Relaxed structures: CoNi2CuAl4

In CoNi2CuAl4, one Ni atom in 8 was replaced by Fe, Pd or Ag. All runs used one cell of 32 atoms, in which the atoms and the lattice relaxed.

CoNi2CuAl4 (R-3m), relaxed in HSE06:
{"group": "R-3m", "cell": {"a": 4.058, "c": 20.017}, "sites": [["Al", "6c", 0, 0, 0.1224], ["Al", "6c", 0, 0, 0.3725], ["Co", "3a", 0, 0, 0], ["Cu", "3b", 0, 0, 0.5], ["Ni", "6c", 0, 0, 0.2522]]}

Fe substituting for Ni in CoNi2CuAl4 (R-3m), 1 in 8, relaxed in r2SCAN:
{"group": "R3m", "cell": {"a": 8.111, "c": 19.972}, "sites": [["Al", "3a", 0, 0, 0.1284], ["Al", "3a", 0, 0, 0.3764], ["Al", "3a", 0, 0, 0.6233], ["Al", "3a", 0, 0, 0.8728], ["Al", "9b", 0.0009, 0.5005, 0.3769], ["Al", "9b", 0.0029, 0.5014, 0.8734], ["Al", "9b", 0.167, 0.334, 0.4602], ["Al", "9b", 0.1673, 0.3345, 0.9559], ["Co", "3a", 0, 0, 0.4998], ["Co", "9b", 0.1672, 0.3344, 0.8333], ["Cu", "3a", 0, 0, 0.0003], ["Cu", "9b", 0.0035, 0.5017, 0.9989], ["Fe", "3a", 0, 0, 0.2505], ["Ni", "3a", 0, 0, 0.7519], ["Ni", "9b", 0.0001, 0.5001, 0.2484], ["Ni", "9b", 0.0008, 0.5004, 0.7519]]}

Fe substituting for Ni in CoNi2CuAl4 (R-3m), 1 in 8, relaxed in PBEsol:
{"group": "R3m", "cell": {"a": 8.107, "c": 19.966}, "sites": [["Al", "3a", 0, 0, 0.1274], ["Al", "3a", 0, 0, 0.3768], ["Al", "3a", 0, 0, 0.6236], ["Al", "3a", 0, 0, 0.8714], ["Al", "9b", 0.0007, 0.5004, 0.873], ["Al", "9b", 0.0013, 0.5006, 0.3775], ["Al", "9b", 0.1672, 0.3345, 0.9563], ["Al", "9b", 0.1681, 0.3362, 0.4601], ["Co", "3a", 0, 0, 0.5002], ["Co", "9b", 0.0009, 0.5004, 0.5], ["Cu", "3a", 0, 0, 0.9997], ["Cu", "9b", 0.1683, 0.3366, 0.3344], ["Fe", "3a", 0, 0, 0.7492], ["Ni", "3a", 0, 0, 0.2485], ["Ni", "9b", 0.1667, 0.3334, 0.0846], ["Ni", "9b", 0.167, 0.3341, 0.5819]]}

Fe substituting for Ni in CoNi2CuAl4 (R-3m), 1 in 8, relaxed in HSE06:
{"group": "R3m", "cell": {"a": 8.106, "c": 20.013}, "sites": [["Al", "3a", 0, 0, 0.1292], ["Al", "3a", 0, 0, 0.3766], ["Al", "3a", 0, 0, 0.6228], ["Al", "3a", 0, 0, 0.8727], ["Al", "9b", 0.0016, 0.5008, 0.3776], ["Al", "9b", 0.0038, 0.5019, 0.8731], ["Al", "9b", 0.1673, 0.3346, 0.9551], ["Al", "9b", 0.1673, 0.3346, 0.4606], ["Co", "3a", 0, 0, 0.4992], ["Co", "9b", 0.1678, 0.3356, 0.8334], ["Cu", "3a", 0, 0, 0.0007], ["Cu", "9b", 0.005, 0.5025, 0.9983], ["Fe", "3a", 0, 0, 0.2501], ["Ni", "3a", 0, 0, 0.7537], ["Ni", "9b", 0.0003, 0.5001, 0.7528], ["Ni", "9b", 0.0012, 0.5006, 0.2475]]}

Pd substituting for Ni in CoNi2CuAl4 (R-3m), 1 in 8, relaxed in r2SCAN:
{"group": "R3m", "cell": {"a": 8.155, "c": 20.067}, "sites": [["Al", "3a", 0, 0, 0.1274], ["Al", "3a", 0, 0, 0.3767], ["Al", "3a", 0, 0, 0.6201], ["Al", "3a", 0, 0, 0.8751], ["Al", "9b", 0.001, 0.5005, 0.8732], ["Al", "9b", 0.0066, 0.5033, 0.1281], ["Al", "9b", 0.1673, 0.3346, 0.9562], ["Al", "9b", 0.1708, 0.3416, 0.7095], ["Co", "3a", 0, 0, 0.4999], ["Co", "9b", 0.1673, 0.3346, 0.8335], ["Cu", "3a", 0, 0, 0.9991], ["Cu", "9b", 0.1668, 0.3336, 0.3334], ["Ni", "3a", 0, 0, 0.2485], ["Ni", "9b", 0.1667, 0.3335, 0.0851], ["Ni", "9b", 0.167, 0.3341, 0.582], ["Pd", "3a", 0, 0, 0.7502]]}

Pd substituting for Ni in CoNi2CuAl4 (R-3m), 1 in 8, relaxed in PBEsol:
{"group": "R3m", "cell": {"a": 8.151, "c": 20.054}, "sites": [["Al", "3a", 0, 0, 0.1275], ["Al", "3a", 0, 0, 0.3768], ["Al", "3a", 0, 0, 0.62], ["Al", "3a", 0, 0, 0.875], ["Al", "9b", 0.001, 0.5005, 0.873], ["Al", "9b", 0.0065, 0.5032, 0.1283], ["Al", "9b", 0.1674, 0.3348, 0.9561], ["Al", "9b", 0.1708, 0.3416, 0.7096], ["Co", "3a", 0, 0, 0.4999], ["Co", "9b", 0.1672, 0.3344, 0.8334], ["Cu", "3a", 0, 0, 0.9991], ["Cu", "9b", 0.1669, 0.3339, 0.3335], ["Ni", "3a", 0, 0, 0.2488], ["Ni", "9b", 0.1668, 0.3336, 0.0847], ["Ni", "9b", 0.1671, 0.3341, 0.5824], ["Pd", "3a", 0, 0, 0.7499]]}

Pd substituting for Ni in CoNi2CuAl4 (R-3m), 1 in 8, relaxed in HSE06:
{"group": "R3m", "cell": {"a": 8.153, "c": 20.115}, "sites": [["Al", "3a", 0, 0, 0.1254], ["Al", "3a", 0, 0, 0.3805], ["Al", "3a", 0, 0, 0.6228], ["Al", "3a", 0, 0, 0.8721], ["Al", "9b", 0.0017, 0.5008, 0.3778], ["Al", "9b", 0.0086, 0.5043, 0.6232], ["Al", "9b", 0.1673, 0.3347, 0.4605], ["Al", "9b", 0.17, 0.3401, 0.2047], ["Co", "3a", 0, 0, 0.5], ["Co", "9b", 0.001, 0.5005, 0.5], ["Cu", "3a", 0, 0, 0.0012], ["Cu", "9b", 0.001, 0.5005, 0.9997], ["Ni", "3a", 0, 0, 0.7524], ["Ni", "9b", 0.0001, 0.5001, 0.2474], ["Ni", "9b", 0.0009, 0.5004, 0.7521], ["Pd", "3a", 0, 0, 0.2492]]}

Ag substituting for Ni in CoNi2CuAl4 (R-3m), 1 in 8, relaxed in r2SCAN:
{"group": "R3m", "cell": {"a": 8.178, "c": 20.119}, "sites": [["Ag", "3a", 0, 0, 0.7499], ["Al", "3a", 0, 0, 0.1279], ["Al", "3a", 0, 0, 0.3767], ["Al", "3a", 0, 0, 0.6184], ["Al", "3a", 0, 0, 0.8765], ["Al", "9b", 0.0019, 0.501, 0.8731], ["Al", "9b", 0.0109, 0.5055, 0.1289], ["Al", "9b", 0.1675, 0.335, 0.956], ["Al", "9b", 0.1733, 0.3466, 0.7091], ["Co", "3a", 0, 0, 0.4999], ["Co", "9b", 0.1671, 0.3341, 0.8334], ["Cu", "3a", 0, 0, 0.9988], ["Cu", "9b", 0.0005, 0.5003, 0.9999], ["Ni", "3a", 0, 0, 0.2494], ["Ni", "9b", 0.1669, 0.3339, 0.0849], ["Ni", "9b", 0.1671, 0.3342, 0.5823]]}

Ag substituting for Ni in CoNi2CuAl4 (R-3m), 1 in 8, relaxed in PBEsol:
{"group": "R3m", "cell": {"a": 8.174, "c": 20.102}, "sites": [["Ag", "3a", 0, 0, 0.2503], ["Al", "3a", 0, 0, 0.1236], ["Al", "3a", 0, 0, 0.3817], ["Al", "3a", 0, 0, 0.6232], ["Al", "3a", 0, 0, 0.872], ["Al", "9b", 0.0018, 0.5009, 0.3774], ["Al", "9b", 0.0131, 0.5066, 0.6241], ["Al", "9b", 0.1676, 0.3353, 0.4604], ["Al", "9b", 0.172, 0.344, 0.2043], ["Co", "3a", 0, 0, 0.5002], ["Co", "9b", 0.0005, 0.5003, 0.5], ["Cu", "3a", 0, 0, 0.0013], ["Cu", "9b", 0.1668, 0.3337, 0.3334], ["Ni", "3a", 0, 0, 0.7504], ["Ni", "9b", 0.0007, 0.5004, 0.2488], ["Ni", "9b", 0.0009, 0.5004, 0.7506]]}

Ag substituting for Ni in CoNi2CuAl4 (R-3m), 1 in 8, relaxed in HSE06:
{"group": "R3m", "cell": {"a": 8.179, "c": 20.165}, "sites": [["Ag", "3a", 0, 0, 0.75], ["Al", "3a", 0, 0, 0.1285], ["Al", "3a", 0, 0, 0.3773], ["Al", "3a", 0, 0, 0.6177], ["Al", "3a", 0, 0, 0.8761], ["Al", "9b", 0.0024, 0.5012, 0.8727], ["Al", "9b", 0.0116, 0.5058, 0.1295], ["Al", "9b", 0.1676, 0.3351, 0.9554], ["Al", "9b", 0.1738, 0.3477, 0.7096], ["Co", "3a", 0, 0, 0.5], ["Co", "9b", 0.167, 0.3339, 0.8333], ["Cu", "3a", 0, 0, 0.9983], ["Cu", "9b", 0, 0.5, 0], ["Ni", "3a", 0, 0, 0.2489], ["Ni", "9b", 0.1669, 0.3337, 0.0859], ["Ni", "9b", 0.1673, 0.3346, 0.5814]]}
